Relaxed structures: Sn9Si7

Biaxial strain was applied to Sn9Si7 in the (001) plane. Positive strain is tensile. The atoms and the rest of the lattice relaxed, so that the only stress is the imposed one.

Sn9Si7 (Cmm2), -1.6% biaxial strain in the (001) plane, relaxed in PBEsol (GPAW):
{"group": "Cmm2", "cell": {"a": 8.403, "b": 8.405, "c": 12.306}, "sites": [["Si", "2b", 0, 0.5, 0.2446], ["Si", "4d", 0.2344, 0.5, 0.3561], ["Si", "4d", 0.2485, 0, 0.8879], ["Si", "4e", 0, 0.2647, 0.1339], ["Sn", "2a", 0, 0, 0.2453], ["Sn", "2a", 0, 0, 0.7668], ["Sn", "2b", 0, 0.5, 0.7654], ["Sn", "4c", 0.25, 0.25, 0.0108], ["Sn", "4c", 0.25, 0.25, 0.4781], ["Sn", "4e", 0, 0.2469, 0.6221]]}

Sn9Si7 (Cmm2), -0.8% biaxial strain in the (001) plane, relaxed in PBEsol (GPAW):
{"group": "Cmm2", "cell": {"a": 8.471, "b": 8.474, "c": 12.217}, "sites": [["Si", "2b", 0, 0.5, 0.2446], ["Si", "4d", 0.2345, 0.5, 0.356], ["Si", "4d", 0.2484, 0, 0.888], ["Si", "4e", 0, 0.2648, 0.1339], ["Sn", "2a", 0, 0, 0.2452], ["Sn", "2a", 0, 0, 0.7668], ["Sn", "2b", 0, 0.5, 0.7655], ["Sn", "4c", 0.25, 0.25, 0.0109], ["Sn", "4c", 0.25, 0.25, 0.478], ["Sn", "4e", 0, 0.247, 0.6221]]}

Sn9Si7 (Cmm2), +0.8% biaxial strain in the (001) plane, relaxed in PBEsol (GPAW):
{"group": "Cmm2", "cell": {"a": 8.608, "b": 8.61, "c": 12.037}, "sites": [["Si", "2a", 0, 0, 0.7554], ["Si", "4d", 0.2347, 0, 0.6443], ["Si", "4d", 0.2482, 0.5, 0.1118], ["Si", "4e", 0, 0.2351, 0.8659], ["Sn", "2a", 0, 0, 0.2343], ["Sn", "2b", 0, 0.5, 0.2333], ["Sn", "2b", 0, 0.5, 0.755], ["Sn", "4c", 0.25, 0.25, 0.5223], ["Sn", "4c", 0.25, 0.25, 0.9888], ["Sn", "4e", 0, 0.2528, 0.378]]}

Sn9Si7 (Cmm2), +1.6% biaxial strain in the (001) plane, relaxed in PBEsol (GPAW):
{"group": "Cmm2", "cell": {"a": 8.676, "b": 8.679, "c": 11.944}, "sites": [["Si", "2b", 0, 0.5, 0.2446], ["Si", "4d", 0.2347, 0.5, 0.3555], ["Si", "4d", 0.2481, 0, 0.8884], ["Si", "4e", 0, 0.2649, 0.1342], ["Sn", "2a", 0, 0, 0.2449], ["Sn", "2a", 0, 0, 0.7668], ["Sn", "2b", 0, 0.5, 0.7658], ["Sn", "4c", 0.25, 0.25, 0.0114], ["Sn", "4c", 0.25, 0.25, 0.4775], ["Sn", "4e", 0, 0.2473, 0.6219]]}

Sn9Si7 (Cmm2), +1.6% biaxial strain in the (001) plane, other dimensions held, relaxed in PBEsol (GPAW):
{"group": "Cmm2", "cell": {"a": 8.676, "b": 8.679, "c": 12.128}, "sites": [["Si", "2b", 0, 0.5, 0.2447], ["Si", "4d", 0.2347, 0.5, 0.3559], ["Si", "4d", 0.2481, 0, 0.8881], ["Si", "4e", 0, 0.2649, 0.134], ["Sn", "2a", 0, 0, 0.245], ["Sn", "2a", 0, 0, 0.7666], ["Sn", "2b", 0, 0.5, 0.7657], ["Sn", "4c", 0.25, 0.25, 0.0111], ["Sn", "4c", 0.25, 0.25, 0.4779], ["Sn", "4e", 0, 0.2472, 0.622]]}
